Cubic TiMoCo2 from first principles

This crystal was derived from TiMoMn2 (Fm-3m; itself made from TiWMn2 by substitution) by replacing Mn by Co.

How was it computed?
PBE: plane-wave DFT (our DFT code), gave the structure
PET-OMat-S: machine-learned potential, relaxed for itself
r2SCAN: meta-GGA DFT (VASP), at the PBE geometry

Computing times, on virtual CPUs of a shared Intel Xeon (Granite Rapids) server
Method | k-points | One run
PBE (our DFT code) | 10×10×10 | 35 s on 1 CPU
r2SCAN (VASP) | 10×10×10 | not given
PET-OMat-S | n/a | 1.1 s on 1 CPU
One run is the wall time to compute the 4-atom cell from scratch, at fixed geometry with those k-points, plus any analysis of its bands, orbitals and charges, which differs between methods.

The density of states is a broadened average over interpolated bands, and can be 20% or more from the value at the Fermi level itself. Bulk TiMoCo2 was computed with parallel spins. At its relaxed geometry under PBE, one antiparallel start ends within 15 meV per magnetic atom, so the true order is left open.

Where are the atoms?
The crystal is cubic (Fm-3m). Its primitive cell in JSON:
{"lattice_angstrom": [[0.0, 2.9994, 2.9994], [2.9994, 0.0, 2.9994], [2.9994, 2.9994, 0.0]], "species": ["Ti", "Co", "Co", "Mo"], "fractional": [[0.5, 0.5, 0.5], [0.25, 0.25, 0.25], [0.75, 0.75, 0.75], [0.0, 0.0, 0.0]]}

What is known of its stability?
At 0 K, PBE finds no imaginary vibration at the zone centre.

What does the calculation predict?
Formation energy (eV/atom): PBE gives −0.087, PET-OMat-S gives −0.083
Spin moment per atom (μB): PBE gives 0.90, r2SCAN gives 0.94
Volume per atom (Å³): PBE gives 13.49, PET-OMat-S gives 13.47
Bulk modulus (GPa): PBE gives 197, PET-OMat-S gives 174
Density of states at E_F (states/eV per atom): PBE gives 0.74, r2SCAN gives 0.59
Shear modulus (GPa): PBE gives 69, PET-OMat-S gives 39

It has no band gap in PBE, and the states at the Fermi level are mainly Mo d, Co d and Ti d.